Relaxed structures: ZnS

Biaxial strain was applied to ZnS in the (11-20) plane. Positive strain is tensile. The atoms and the rest of the lattice relaxed, so that the only stress is the imposed one.

ZnS (P63mc), -1.5% biaxial strain in the (11-20) plane, relaxed in r2SCAN (our DFT code):
{"group": "Cmc2_1", "cell": {"a": 3.859, "b": 6.5, "c": 30.668}, "sites": [["S", "4a", 0, 0.0085, 0.5751], ["S", "4a", 0, 0.0098, 0.7753], ["S", "4a", 0, 0.3297, 0.3753], ["S", "4a", 0, 0.3308, 0.9752], ["S", "4a", 0, 0.3496, 0.6754], ["Zn", "4a", 0, 0.0064, 0.4996], ["Zn", "4a", 0, 0.0124, 0.6999], ["Zn", "4a", 0, 0.3275, 0.2998], ["Zn", "4a", 0, 0.3331, 0.8997], ["Zn", "4a", 0, 0.3457, 0.5998]]}

ZnS (P63mc), -1.5% biaxial strain in the (11-20) plane, relaxed in PBEsol (our DFT code):
{"group": "Cmc2_1", "cell": {"a": 3.837, "b": 6.46, "c": 30.482}, "sites": [["S", "4a", 0, 0.006, 0.5751], ["S", "4a", 0, 0.0079, 0.7753], ["S", "4a", 0, 0.3301, 0.3753], ["S", "4a", 0, 0.332, 0.9752], ["S", "4a", 0, 0.3472, 0.6754], ["Zn", "4a", 0, 0.0053, 0.4996], ["Zn", "4a", 0, 0.0097, 0.6999], ["Zn", "4a", 0, 0.3294, 0.2998], ["Zn", "4a", 0, 0.3326, 0.8997], ["Zn", "4a", 0, 0.3433, 0.5997]]}

ZnS (P63mc), -1.5% biaxial strain in the (11-20) plane, relaxed in LDA (CP2K):
{"group": "Cmc2_1", "cell": {"a": 3.804, "b": 6.402, "c": 30.219}, "sites": [["S", "4a", 0, 0.0084, 0.5751], ["S", "4a", 0, 0.0099, 0.7754], ["S", "4a", 0, 0.3297, 0.3753], ["S", "4a", 0, 0.3309, 0.9752], ["S", "4a", 0, 0.3497, 0.6754], ["Zn", "4a", 0, 0.0066, 0.4996], ["Zn", "4a", 0, 0.0123, 0.6999], ["Zn", "4a", 0, 0.3275, 0.2998], ["Zn", "4a", 0, 0.3329, 0.8997], ["Zn", "4a", 0, 0.3457, 0.5997]]}

ZnS (P63mc), -0.75% biaxial strain in the (11-20) plane, relaxed in r2SCAN (our DFT code):
{"group": "Cmc2_1", "cell": {"a": 3.834, "b": 6.549, "c": 30.902}, "sites": [["S", "4a", 0, 0.0039, 0.575], ["S", "4a", 0, 0.0046, 0.7752], ["S", "4a", 0, 0.3316, 0.3751], ["S", "4a", 0, 0.3322, 0.9751], ["S", "4a", 0, 0.3409, 0.6752], ["Zn", "4a", 0, 0.003, 0.4998], ["Zn", "4a", 0, 0.0057, 0.7], ["Zn", "4a", 0, 0.3307, 0.2999], ["Zn", "4a", 0, 0.3332, 0.8999], ["Zn", "4a", 0, 0.3391, 0.5999]]}

ZnS (P63mc), -0.75% biaxial strain in the (11-20) plane, relaxed in PBEsol (our DFT code):
{"group": "Cmc2_1", "cell": {"a": 3.812, "b": 6.509, "c": 30.714}, "sites": [["S", "4a", 0, 0.0037, 0.575], ["S", "4a", 0, 0.0045, 0.7752], ["S", "4a", 0, 0.3316, 0.3751], ["S", "4a", 0, 0.3323, 0.9751], ["S", "4a", 0, 0.3409, 0.6752], ["Zn", "4a", 0, 0.003, 0.4998], ["Zn", "4a", 0, 0.0056, 0.7], ["Zn", "4a", 0, 0.3308, 0.2999], ["Zn", "4a", 0, 0.3331, 0.8998], ["Zn", "4a", 0, 0.339, 0.5999]]}

ZnS (P63mc), -0.75% biaxial strain in the (11-20) plane, relaxed in LDA (CP2K):
{"group": "Cmc2_1", "cell": {"a": 3.778, "b": 6.451, "c": 30.449}, "sites": [["S", "4a", 0, 0.0044, 0.575], ["S", "4a", 0, 0.0052, 0.7752], ["S", "4a", 0, 0.3316, 0.3751], ["S", "4a", 0, 0.3316, 0.975], ["S", "4a", 0, 0.3416, 0.6753], ["Zn", "4a", 0, 0.0038, 0.4997], ["Zn", "4a", 0, 0.0062, 0.7001], ["Zn", "4a", 0, 0.3302, 0.2999], ["Zn", "4a", 0, 0.3331, 0.8998], ["Zn", "4a", 0, 0.3397, 0.5999]]}

ZnS (P63mc), +0.75% biaxial strain in the (11-20) plane, relaxed in r2SCAN (our DFT code):
{"group": "Cmc2_1", "cell": {"a": 3.788, "b": 6.648, "c": 31.369}, "sites": [["S", "4a", 0, 0.0034, 0.4252], ["S", "4a", 0, 0.004, 0.2251], ["S", "4a", 0, 0.3267, 0.825], ["S", "4a", 0, 0.3343, 0.5252], ["S", "4a", 0, 0.3349, 0.1251], ["Zn", "4a", 0, 0.0027, 0.5], ["Zn", "4a", 0, 0.005, 0.2998], ["Zn", "4a", 0, 0.3282, 0.8999], ["Zn", "4a", 0, 0.3335, 0.5999], ["Zn", "4a", 0, 0.3356, 0.1998]]}

ZnS (P63mc), +0.75% biaxial strain in the (11-20) plane, relaxed in LDA (CP2K):
{"group": "Cmc2_1", "cell": {"a": 3.729, "b": 6.548, "c": 30.909}, "sites": [["S", "4a", 0, 0.0041, 0.4253], ["S", "4a", 0, 0.0047, 0.2251], ["S", "4a", 0, 0.3258, 0.825], ["S", "4a", 0, 0.3348, 0.1251], ["S", "4a", 0, 0.335, 0.5252], ["Zn", "4a", 0, 0.0036, 0.5], ["Zn", "4a", 0, 0.0057, 0.2997], ["Zn", "4a", 0, 0.3274, 0.8999], ["Zn", "4a", 0, 0.3338, 0.5999], ["Zn", "4a", 0, 0.3363, 0.1998]]}

ZnS (P63mc), +1.5% biaxial strain in the (11-20) plane, relaxed in r2SCAN (our DFT code):
{"group": "Cmc2_1", "cell": {"a": 3.767, "b": 6.698, "c": 31.602}, "sites": [["S", "4a", 0, 0.0065, 0.4253], ["S", "4a", 0, 0.0076, 0.2252], ["S", "4a", 0, 0.3207, 0.8251], ["S", "4a", 0, 0.3351, 0.5253], ["S", "4a", 0, 0.3362, 0.1252], ["Zn", "4a", 0, 0.0051, 0.4999], ["Zn", "4a", 0, 0.0093, 0.2997], ["Zn", "4a", 0, 0.3236, 0.8998], ["Zn", "4a", 0, 0.3337, 0.5998], ["Zn", "4a", 0, 0.3377, 0.1998]]}

ZnS (P63mc), +1.5% biaxial strain in the (11-20) plane, relaxed in LDA (CP2K):
{"group": "Cmc2_1", "cell": {"a": 3.707, "b": 6.597, "c": 31.139}, "sites": [["S", "4a", 0, 0.0068, 0.4254], ["S", "4a", 0, 0.008, 0.2252], ["S", "4a", 0, 0.3203, 0.8252], ["S", "4a", 0, 0.3354, 0.5253], ["S", "4a", 0, 0.3362, 0.1253], ["Zn", "4a", 0, 0.0057, 0.4998], ["Zn", "4a", 0, 0.0095, 0.2996], ["Zn", "4a", 0, 0.323, 0.8998], ["Zn", "4a", 0, 0.3341, 0.5998], ["Zn", "4a", 0, 0.3378, 0.1997]]}

ZnS (P63mc), +1.5% biaxial strain in the (11-20) plane, other dimensions held, relaxed in r2SCAN (our DFT code):
{"group": "Cmc2_1", "cell": {"a": 3.81, "b": 6.698, "c": 31.602}, "sites": [["S", "4a", 0, 0.0025, 0.4252], ["S", "4a", 0, 0.0034, 0.2251], ["S", "4a", 0, 0.3274, 0.825], ["S", "4a", 0, 0.3338, 0.5252], ["S", "4a", 0, 0.3348, 0.1251], ["Zn", "4a", 0, 0.0022, 0.4999], ["Zn", "4a", 0, 0.0041, 0.2998], ["Zn", "4a", 0, 0.329, 0.8999], ["Zn", "4a", 0, 0.3337, 0.5999], ["Zn", "4a", 0, 0.3349, 0.1998]]}

ZnS (P63mc), +1.5% biaxial strain in the (11-20) plane, other dimensions held, relaxed in PBEsol (our DFT code):
{"group": "Cmc2_1", "cell": {"a": 3.787, "b": 6.657, "c": 31.41}, "sites": [["S", "4a", 0, 0.0017, 0.4252], ["S", "4a", 0, 0.0028, 0.2251], ["S", "4a", 0, 0.3282, 0.825], ["S", "4a", 0, 0.3334, 0.5252], ["S", "4a", 0, 0.3346, 0.1251], ["Zn", "4a", 0, 0.0019, 0.4999], ["Zn", "4a", 0, 0.0032, 0.2998], ["Zn", "4a", 0, 0.3298, 0.8999], ["Zn", "4a", 0, 0.3339, 0.5999], ["Zn", "4a", 0, 0.3343, 0.1998]]}

ZnS (P63mc), +1.5% biaxial strain in the (11-20) plane, other dimensions held, relaxed in LDA (CP2K):
{"group": "Cmc2_1", "cell": {"a": 3.752, "b": 6.597, "c": 31.139}, "sites": [["S", "4a", 0, 0.0041, 0.4253], ["S", "4a", 0, 0.0047, 0.2251], ["S", "4a", 0, 0.3257, 0.825], ["S", "4a", 0, 0.3347, 0.1252], ["S", "4a", 0, 0.335, 0.5252], ["Zn", "4a", 0, 0.0037, 0.5], ["Zn", "4a", 0, 0.0057, 0.2997], ["Zn", "4a", 0, 0.3273, 0.8999], ["Zn", "4a", 0, 0.3339, 0.5999], ["Zn", "4a", 0, 0.3362, 0.1998]]}
